Relaxed structures: LaNbO4

In LaNbO4, every O atom was replaced by S or Se. Each began in the structure of LaNbO4, and the atoms and the lattice relaxed within its symmetry.

LaNbS4 (C2/c), relaxed in PBEsol:
{"group": "C2/c", "cell": {"a": 7.978, "b": 13.629, "c": 6.148, "beta": 125.66}, "sites": [["La", "4e", 0, 0.1292, 0.75], ["Nb", "4e", 0, 0.4168, 0.25], ["S", "8f", 0.122, 0.2931, 0.1189], ["S", "8f", 0.2403, 0.4655, 0.7262]]}

LaNbSe4 (C2/c), relaxed in PBEsol:
{"group": "C2/c", "cell": {"a": 8.187, "b": 14.279, "c": 6.421, "beta": 124.7}, "sites": [["La", "4e", 0, 0.1285, 0.75], ["Nb", "4e", 0, 0.4185, 0.25], ["Se", "8f", 0.1144, 0.2925, 0.1042], ["Se", "8f", 0.2432, 0.464, 0.7299]]}
